Relaxed structures: Sr2Ag3InBi4

In Sr2Ag3InBi4, one Ag atom in 9 (4-fold site) was replaced by Mg or Pd. All runs used one cell of 30 atoms, in which the atoms and the lattice relaxed.

Sr2Ag3InBi4 (C222), relaxed in PBEsol:
{"group": "C222", "cell": {"a": 6.979, "b": 6.996, "c": 11.854}, "sites": [["Ag", "2a", 0, 0, 0], ["Ag", "4k", 0.25, 0.25, 0.6302], ["Bi", "2c", 0, 0.5, 0.5], ["Bi", "2d", 0, 0, 0.5], ["Bi", "4k", 0.25, 0.25, 0.8615], ["In", "2b", 0, 0.5, 0], ["Sr", "4k", 0.25, 0.25, 0.2584]]}

Sr2Ag3InBi4 (C222), relaxed in r2SCAN:
{"group": "C222", "cell": {"a": 7.078, "b": 7.087, "c": 11.955}, "sites": [["Ag", "2a", 0, 0, 0], ["Ag", "4k", 0.25, 0.25, 0.6297], ["Bi", "2c", 0, 0.5, 0.5], ["Bi", "2d", 0, 0, 0.5], ["Bi", "4k", 0.25, 0.25, 0.8617], ["In", "2b", 0, 0.5, 0], ["Sr", "4k", 0.25, 0.25, 0.2632]]}

Sr2Ag3InBi4 (C222), relaxed in HSE06:
{"group": "C222", "cell": {"a": 7.067, "b": 7.073, "c": 12.047}, "sites": [["Ag", "2a", 0, 0, 0], ["Ag", "4k", 0.25, 0.25, 0.3687], ["Bi", "2c", 0, 0.5, 0.5], ["Bi", "2d", 0, 0, 0.5], ["Bi", "4k", 0.25, 0.25, 0.1379], ["In", "2b", 0, 0.5, 0], ["Sr", "4k", 0.25, 0.25, 0.7355]]}

Mg substituting for Ag (4-fold site) in Sr2Ag3InBi4 (C222), 1 in 9, relaxed in PBEsol:
{"group": "C222", "cell": {"a": 7.04, "b": 21.241, "c": 11.754}, "sites": [["Ag", "4g", 0, 0.3342, 0], ["Ag", "4k", 0.25, 0.25, 0.372], ["Ag", "8l", 0.2493, 0.0834, 0.6272], ["Bi", "2c", 0, 0.5, 0.5], ["Bi", "2d", 0, 0, 0.5], ["Bi", "4h", 0, 0.1669, 0.5], ["Bi", "4h", 0, 0.333, 0.5], ["Bi", "4k", 0.25, 0.25, 0.1383], ["Bi", "8l", 0.2462, 0.0835, 0.8613], ["In", "2b", 0, 0.5, 0], ["In", "4g", 0, 0.1687, 0], ["Mg", "2a", 0, 0, 0], ["Sr", "4k", 0.25, 0.25, 0.7389], ["Sr", "8l", 0.243, 0.4138, 0.2677]]}

Mg substituting for Ag (4-fold site) in Sr2Ag3InBi4 (C222), 1 in 9, relaxed in r2SCAN:
{"group": "C222", "cell": {"a": 7.143, "b": 21.578, "c": 11.813}, "sites": [["Ag", "4g", 0, 0.335, 0], ["Ag", "4k", 0.25, 0.25, 0.3727], ["Ag", "8l", 0.2489, 0.0833, 0.6265], ["Bi", "2c", 0, 0.5, 0.5], ["Bi", "2d", 0, 0, 0.5], ["Bi", "4h", 0, 0.1669, 0.5], ["Bi", "4h", 0, 0.3331, 0.5], ["Bi", "4k", 0.25, 0.25, 0.1375], ["Bi", "8l", 0.2433, 0.0828, 0.8625], ["In", "2b", 0, 0.5, 0], ["In", "4g", 0, 0.1688, 0], ["Mg", "2a", 0, 0, 0], ["Sr", "4k", 0.25, 0.25, 0.7336], ["Sr", "8l", 0.2435, 0.414, 0.2724]]}

Mg substituting for Ag (4-fold site) in Sr2Ag3InBi4 (C222), 1 in 9, relaxed in HSE06:
{"group": "C222", "cell": {"a": 7.128, "b": 21.527, "c": 11.909}, "sites": [["Ag", "4g", 0, 0.3347, 0], ["Ag", "4k", 0.25, 0.25, 0.3717], ["Ag", "8l", 0.249, 0.0832, 0.6289], ["Bi", "2c", 0, 0.5, 0.5], ["Bi", "2d", 0, 0, 0.5], ["Bi", "4h", 0, 0.1666, 0.5], ["Bi", "4h", 0, 0.3334, 0.5], ["Bi", "4k", 0.25, 0.25, 0.1379], ["Bi", "8l", 0.2426, 0.0829, 0.8632], ["In", "2b", 0, 0.5, 0], ["In", "4g", 0, 0.1692, 0], ["Mg", "2a", 0, 0, 0], ["Sr", "4k", 0.25, 0.25, 0.7315], ["Sr", "8l", 0.2448, 0.4144, 0.2728]]}

Pd substituting for Ag (4-fold site) in Sr2Ag3InBi4 (C222), 1 in 9, relaxed in PBEsol:
{"group": "C222", "cell": {"a": 6.92, "b": 20.655, "c": 11.973}, "sites": [["Ag", "4g", 0, 0.3386, 0], ["Ag", "4k", 0.25, 0.25, 0.3603], ["Ag", "8l", 0.2492, 0.4155, 0.6301], ["Bi", "2c", 0, 0.5, 0.5], ["Bi", "2d", 0, 0, 0.5], ["Bi", "4h", 0, 0.1683, 0.5], ["Bi", "4h", 0, 0.3315, 0.5], ["Bi", "4k", 0.25, 0.25, 0.1304], ["Bi", "8l", 0.249, 0.0787, 0.858], ["In", "2b", 0, 0.5, 0], ["In", "4g", 0, 0.1578, 0], ["Pd", "2a", 0, 0, 0], ["Sr", "4k", 0.25, 0.25, 0.7532], ["Sr", "8l", 0.2478, 0.0827, 0.2536]]}

Pd substituting for Ag (4-fold site) in Sr2Ag3InBi4 (C222), 1 in 9, relaxed in r2SCAN:
{"group": "C222", "cell": {"a": 7.027, "b": 20.882, "c": 12.073}, "sites": [["Ag", "4g", 0, 0.3377, 0], ["Ag", "4k", 0.25, 0.25, 0.3609], ["Ag", "8l", 0.2487, 0.4155, 0.6296], ["Bi", "2c", 0, 0.5, 0.5], ["Bi", "2d", 0, 0, 0.5], ["Bi", "4h", 0, 0.1684, 0.5], ["Bi", "4h", 0, 0.3313, 0.5], ["Bi", "4k", 0.25, 0.25, 0.131], ["Bi", "8l", 0.2497, 0.4209, 0.8584], ["In", "2b", 0, 0.5, 0], ["In", "4g", 0, 0.1578, 0], ["Pd", "2a", 0, 0, 0], ["Sr", "4k", 0.25, 0.25, 0.749], ["Sr", "8l", 0.2461, 0.082, 0.2571]]}

Pd substituting for Ag (4-fold site) in Sr2Ag3InBi4 (C222), 1 in 9, relaxed in HSE06:
{"group": "C222", "cell": {"a": 7.008, "b": 20.859, "c": 12.155}, "sites": [["Ag", "4g", 0, 0.3369, 0], ["Ag", "4k", 0.25, 0.25, 0.3607], ["Ag", "8l", 0.2483, 0.4157, 0.6315], ["Bi", "2c", 0, 0.5, 0.5], ["Bi", "2d", 0, 0, 0.5], ["Bi", "4h", 0, 0.1681, 0.5], ["Bi", "4h", 0, 0.3315, 0.5], ["Bi", "4k", 0.25, 0.25, 0.1318], ["Bi", "8l", 0.2498, 0.4205, 0.8595], ["In", "2b", 0, 0.5, 0], ["In", "4g", 0, 0.1587, 0], ["Pd", "2a", 0, 0, 0], ["Sr", "4k", 0.25, 0.25, 0.7468], ["Sr", "8l", 0.2459, 0.0815, 0.2571]]}
